Relaxed structures: Sn2Ge7Si7

One point defect at a time was put into Sn2Ge7Si7: Sn-on-Si antisite (next to 1 Ge and 3 Si); Ge vacancy (site 1 of 4); Ge vacancy (site 4 of 4). The perfect cell has 32 atoms. Its lattice was held, and the atoms relaxed.

Sn2Ge7Si7 (C2), relaxed in PBEsol (GPAW):
{"group": "C2", "cell": {"a": 8.028, "b": 11.363, "c": 8.971, "beta": 116.57}, "sites": [["Ge", "2b", 0, 0.1292, 0.5], ["Ge", "4c", 0.1213, 0.0001, 0.7497], ["Ge", "4c", 0.1281, 0.381, 0.2636], ["Ge", "4c", 0.2434, 0.7511, 0.4944], ["Si", "2b", 0, 0.6266, 0.5], ["Si", "4c", 0.1231, 0.5012, 0.7388], ["Si", "4c", 0.1338, 0.8809, 0.2599], ["Si", "4c", 0.2454, 0.6098, 0.9908], ["Sn", "2a", 0, 0.2472, 0], ["Sn", "2a", 0, 0.7488, 0]]}

A neutral Sn-on-Si antisite (next to 1 Ge and 3 Si) in Sn2Ge7Si7 (C2), 32-atom cell, relaxed in PBEsol (GPAW):
32
Lattice="-8.0282 0 -0.0005 0.0005 -5.6814 8.0236 0.0005 5.6814 8.0236" pbc="T T T"
Ge -1.978 -0.001 2.048
Si -8.005 -1.337 2.114
Ge -4.036 -1.335 2.146
Si -6.05 0.02 2.065
Si -6.025 1.547 3.87
Ge -2.008 1.479 4.017
Si -3.924 -1.459 5.943
Ge -0.084 -1.454 5.912
Sn -5.993 0.019 5.929
Ge -2.033 -0.002 6.01
Si -2.003 -4.487 7.978
Sn -3.989 -2.899 8.047
Sn -0.016 -2.915 8.046
Sn -3.995 2.855 8.046
Sn -0.026 2.872 8.045
Si -6.017 -4.445 8.075
Si -2.011 1.267 8.074
Si -6.026 1.354 8.105
Si -3.972 -1.334 10.082
Ge -0.041 -1.332 10.109
Ge -5.993 0.005 10.082
Si -2.037 0.019 10.073
Ge -4.024 -2.791 11.963
Si -2.003 1.393 12.002
Ge -0.046 2.813 11.971
Ge -8.019 -2.789 12.05
Ge -6.019 1.463 12.065
Ge -3.959 2.81 12.06
Ge -3.99 -1.351 13.927
Si -1.978 0.002 13.948
Si -0.026 -1.351 13.957
Ge -6.05 -0.001 14.038

A neutral Ge vacancy (site 1 of 4) in Sn2Ge7Si7 (C2), 32-atom cell, relaxed in PBEsol (GPAW):
31
Lattice="-8.0282 0 -0.0005 0.0005 -5.6814 8.0236 0.0005 5.6814 8.0236" pbc="T T T"
Si -0.012 -1.387 2.038
Ge -1.975 0.051 2.026
Ge -3.998 -1.386 2.071
Si -6.051 -0.013 2.051
Si -6.031 1.422 4.016
Ge -3.978 2.745 3.979
Ge -0.066 -2.699 4.073
Ge -0.066 2.737 4.078
Ge -3.916 -2.678 4.179
Ge -2.037 1.128 4.296
Si -3.761 -0.97 5.997
Ge -0.202 -0.996 5.959
Si -5.961 0.013 5.955
Si -2.033 0.735 7.661
Si -2.001 -4.38 7.934
Sn -0.001 -2.774 7.945
Sn -3.989 -2.744 7.946
Si -6.03 1.252 7.973
Sn -3.866 2.665 8.001
Sn -0.168 2.68 7.994
Si -6.008 -4.369 8.07
Si -2.049 0.06 10.017
Ge -5.998 0.01 10.098
Si -3.956 -1.367 10.152
Ge -0.078 -1.376 10.18
Si -2 1.492 12.003
Ge -6.006 1.577 12.116
Ge -3.976 -1.396 13.933
Si -1.979 0.016 13.927
Si -0.047 -1.396 13.963
Ge -6.052 -0.014 14.056

A neutral Ge vacancy (site 4 of 4) in Sn2Ge7Si7 (C2), 32-atom cell, relaxed in PBEsol (GPAW):
31
Lattice="-8.0282 0 -0.0005 0.0005 -5.6814 8.0236 0.0005 5.6814 8.0236" pbc="T T T"
Ge -2.084 -0.202 1.889
Si -7.993 -1.384 2.024
Si -5.97 -0.159 1.957
Si -5.974 1.334 3.905
Ge -2.045 1.361 3.907
Ge -0.028 -2.802 3.978
Ge -7.993 2.761 3.967
Ge -4.041 2.814 4.031
Si -4.043 -1.368 5.789
Ge -7.998 -1.247 5.939
Si -5.922 0.095 5.96
Ge -2.106 0.086 6.053
Ge -3.981 4.203 6.146
Si -1.983 -4.49 7.917
Sn -4.002 -2.885 7.948
Si -6.028 -4.479 8.047
Sn -8.023 -2.879 7.982
Si -5.803 1.426 8.005
Sn -0.006 2.748 8
Si -2.238 1.431 8.147
Sn -4.044 3.473 8.967
Ge -5.986 0.018 9.992
Si -3.982 -1.362 10.129
Ge -0.033 -1.358 10.088
Si -2.043 0.036 10.081
Ge -3.973 2.855 11.827
Si -2.016 1.427 12.032
Ge -6.002 1.462 12.024
Si -0.031 -1.428 13.92
Si -1.997 -0.059 13.93
Ge -6.026 -0.074 14.004
